Relaxed structures: Ru4CuAl5

The outermost plane of Ru on both faces of a (110) film of Ru4CuAl5 was replaced by Ni, Ir or Pt. The film has 20 atoms in its cell. They relaxed, at the in-plane lattice that an earlier step gave it.

A (110) film of Ru4CuAl5, about 9 Å thick ({310} on the underlying cubic axes), relaxed in PBEsol:
20
Lattice="3.0399 0 0 0 9.3005 0 0 0 21.5554" pbc="T T F"
Ru 1.52 4.006 6.681
Al 0 8.245 6.718
Al 0 2.056 7.386
Ru 1.52 6.498 7.533
Cu 1.52 0.057 8.438
Al 0 4.629 8.573
Ru 1.52 2.683 9.321
Al 0 7.333 9.406
Al 0 0.988 10.385
Ru 1.52 5.533 10.439
Ru 1.52 8.417 11.117
Al 0 3.663 11.17
Al 0 6.617 12.149
Ru 1.52 1.967 12.235
Al 0 0.021 12.983
Cu 1.52 4.593 13.118
Ru 1.52 7.453 14.022
Al 0 2.594 14.17
Al 0 5.706 14.837
Ru 1.52 0.644 14.874

A (110) film of Ru4CuAl5, about 9 Å thick ({310} on the underlying cubic axes), with Ni for the outermost Ru, relaxed in PBEsol:
20
Lattice="3.0399 0 0 0 9.3005 0 0 0 21.1927" pbc="T T F"
Al 0 8.235 6.521
Ni 1.52 3.893 6.689
Al 0 1.998 7.214
Ru 1.52 6.532 7.378
Cu 1.52 0.05 8.266
Al 0 4.684 8.366
Ru 1.52 2.688 9.11
Al 0 7.333 9.229
Al 0 0.998 10.217
Ru 1.52 5.521 10.26
Ru 1.52 8.43 10.932
Al 0 3.653 10.976
Al 0 6.618 11.963
Ru 1.52 1.963 12.082
Al 0 9.266 12.827
Cu 1.52 4.6 12.927
Ru 1.52 7.419 13.815
Al 0 2.652 13.979
Ni 1.52 0.757 14.504
Al 0 5.716 14.672

A (110) film of Ru4CuAl5, about 9 Å thick ({310} on the underlying cubic axes), with Ir for the outermost Ru, relaxed in PBEsol:
20
Lattice="3.0399 0 0 0 9.3005 0 0 0 21.1927" pbc="T T F"
Ir 1.52 3.899 6.546
Al 0 8.281 6.547
Al 0 2.023 7.197
Ru 1.52 6.576 7.357
Cu 1.52 0.054 8.284
Al 0 4.67 8.35
Ru 1.52 2.671 9.144
Al 0 7.339 9.225
Al 0 0.989 10.227
Ru 1.52 5.531 10.245
Ru 1.52 8.42 10.948
Al 0 3.661 10.966
Ru 1.52 1.979 12.048
Al 0 6.611 11.967
Al 0 9.281 12.843
Cu 1.52 4.596 12.909
Ru 1.52 7.375 13.836
Al 0 2.628 13.995
Ir 1.52 0.751 14.647
Al 0 5.67 14.646

A (110) film of Ru4CuAl5, about 9 Å thick ({310} on the underlying cubic axes), with Pt for the outermost Ru, relaxed in PBEsol:
20
Lattice="3.0399 0 0 0 9.3005 0 0 0 21.1927" pbc="T T F"
Pt 1.52 3.852 6.544
Al 0 8.287 6.507
Al 0 1.93 7.212
Ru 1.52 6.605 7.37
Cu 1.52 0.04 8.291
Al 0 4.704 8.35
Ru 1.52 2.67 9.127
Al 0 7.346 9.23
Al 0 0.991 10.234
Ru 1.52 5.525 10.242
Al 0 3.659 10.959
Ru 1.52 8.426 10.951
Al 0 6.605 11.962
Ru 1.52 1.98 12.065
Al 0 9.247 12.842
Cu 1.52 4.611 12.902
Ru 1.52 7.346 13.823
Al 0 2.72 13.981
Pt 1.52 0.798 14.649
Al 0 5.664 14.686
